Relaxed structures: TlCdFBr2

Sheets with different numbers of layers were taken from layered TlCdFBr2, stacked as in the bulk. Each sheet stands free in vacuum, and its atoms and in-plane lattice relaxed.

TlCdFBr2 (P21/m), relaxed in r2SCAN+rVV10 (VASP):
{"group": "P2_1/m", "cell": {"a": 7.947, "b": 4.054, "c": 8.784, "beta": 108.29}, "sites": [["Br", "2e", 0.2803, 0.75, 0.5053], ["Br", "2e", 0.417, 0.75, 0.1293], ["Cd", "2e", 0.3523, 0.25, 0.3103], ["F", "2e", 0.0786, 0.25, 0.1405], ["Tl", "2e", 0.1204, 0.25, 0.8501]]}

TlCdFBr2 (P21/m), relaxed in rev-vdW-DF2 (Quantum ESPRESSO):
{"group": "P2_1/m", "cell": {"a": 8.005, "b": 4.091, "c": 8.795, "beta": 107.42}, "sites": [["Br", "2e", 0.2817, 0.75, 0.5083], ["Br", "2e", 0.4177, 0.75, 0.1295], ["Cd", "2e", 0.352, 0.25, 0.311], ["F", "2e", 0.079, 0.25, 0.1461], ["Tl", "2e", 0.1218, 0.25, 0.8488]]}

TlCdFBr2 (P21/m), relaxed in LDA (SIESTA):
{"group": "P2_1/m", "cell": {"a": 7.732, "b": 3.994, "c": 8.403, "beta": 106.9}, "sites": [["Br", "2e", 0.2794, 0.75, 0.5153], ["Br", "2e", 0.416, 0.75, 0.1248], ["Cd", "2e", 0.3482, 0.25, 0.3125], ["F", "2e", 0.0745, 0.25, 0.1402], ["Tl", "2e", 0.1238, 0.25, 0.8448]]}

A sheet of TlCdFBr2 (P21/m), 1 layer, relaxed in r2SCAN+rVV10 (VASP):
10
Lattice="3.96 0 0 0 9.7201 0 0 0 16.8783" pbc="T T F"
Br 0.99 2.441 6.144
Tl 2.97 9.324 6.655
Br 2.97 5.88 7.1
Cd 2.97 3.197 7.864
F 0.99 8.609 8.167
F 2.97 1.111 8.711
Cd 0.99 6.523 9.014
Br 0.99 3.84 9.778
Tl 0.99 0.396 10.224
Br 2.97 7.279 10.734

A sheet of TlCdFBr2 (P21/m), 1 layer, relaxed in rev-vdW-DF2 (Quantum ESPRESSO):
10
Lattice="4.0014 0 0 0 9.8247 0 0 0 16.8783" pbc="T T F"
Br 1 2.479 6.133
Tl 3.001 9.428 6.647
Br 3.001 5.941 7.098
Cd 3.001 3.241 7.857
F 1 8.683 8.153
F 3.001 1.141 8.725
Cd 1 6.584 9.021
Br 1 3.883 9.78
Tl 1 0.396 10.231
Br 3.001 7.346 10.745

A sheet of TlCdFBr2 (P21/m), 1 layer, relaxed in LDA (SIESTA):
10
Lattice="3.8737 0 0 0 9.506 0 0 0 16.8783" pbc="T T F"
Br 0.968 2.371 6.19
Tl 2.905 9.14 6.672
Br 2.905 5.75 7.096
Cd 2.905 3.125 7.904
F 0.968 8.44 8.145
F 2.905 1.066 8.733
Cd 0.968 6.381 8.974
Br 0.968 3.756 9.782
Tl 0.968 0.366 10.207
Br 2.905 7.135 10.688

A sheet of TlCdFBr2 (P21/m), 2 layers, relaxed in r2SCAN+rVV10 (VASP):
20
Lattice="3.9876 0 0 0 9.7579 0 0 0 23.5996" pbc="T T F"
Br 0.997 2.26 6.003
Tl 2.991 9.201 6.468
Br 2.991 5.654 6.807
Cd 2.991 3.005 7.715
F 0.997 8.455 7.919
F 2.991 0.929 8.546
Cd 0.997 6.344 8.664
Br 0.997 3.697 9.618
Tl 0.997 0.203 10.068
Br 2.991 7.097 10.362
Br 0.997 8.171 13.238
Tl 2.991 5.307 13.531
Br 2.991 1.812 13.982
Cd 2.991 8.924 14.935
F 0.997 4.58 15.054
F 2.991 6.813 15.681
Cd 0.997 2.505 15.884
Br 0.997 9.613 16.792
Tl 0.997 6.067 17.131
Br 2.991 3.249 17.597

A sheet of TlCdFBr2 (P21/m), 2 layers, relaxed in rev-vdW-DF2 (Quantum ESPRESSO):
20
Lattice="4.0362 0 0 0 9.876 0 0 0 23.5996" pbc="T T F"
Br 1.009 2.422 6.081
Tl 3.027 9.457 6.531
Br 3.027 5.819 6.841
Cd 3.027 3.165 7.8
F 1.009 8.666 7.954
F 3.027 1.082 8.653
Cd 1.009 6.531 8.687
Br 1.009 3.873 9.705
Tl 1.009 0.311 10.17
Br 3.027 7.282 10.38
Br 1.009 8.17 13.22
Tl 3.027 5.266 13.43
Br 3.027 1.703 13.895
F 1.009 4.494 14.947
Cd 3.027 8.921 14.912
F 3.027 6.786 15.646
Cd 1.009 2.411 15.8
Br 1.009 9.633 16.759
Tl 1.009 5.995 17.068
Br 3.027 3.154 17.518

A sheet of TlCdFBr2 (P21/m), 2 layers, relaxed in LDA (SIESTA):
20
Lattice="3.9319 0 0 0 9.5524 0 0 0 23.5996" pbc="T T F"
Br 0.983 2.37 6.332
Tl 2.949 9.21 6.755
Br 2.949 5.659 6.996
Cd 2.949 3.097 8.034
F 0.983 8.483 8.142
Cd 0.983 6.369 8.787
F 2.949 1.055 8.852
Br 0.983 3.806 9.88
Tl 0.983 0.338 10.328
Br 2.949 7.112 10.458
Br 0.983 7.834 13.141
Tl 2.949 5.055 13.272
Br 2.949 1.588 13.72
F 0.983 4.339 14.748
Cd 2.949 8.577 14.812
F 2.949 6.463 15.457
Cd 0.983 2.297 15.565
Br 0.983 9.287 16.604
Tl 0.983 5.736 16.844
Br 2.949 3.023 17.267
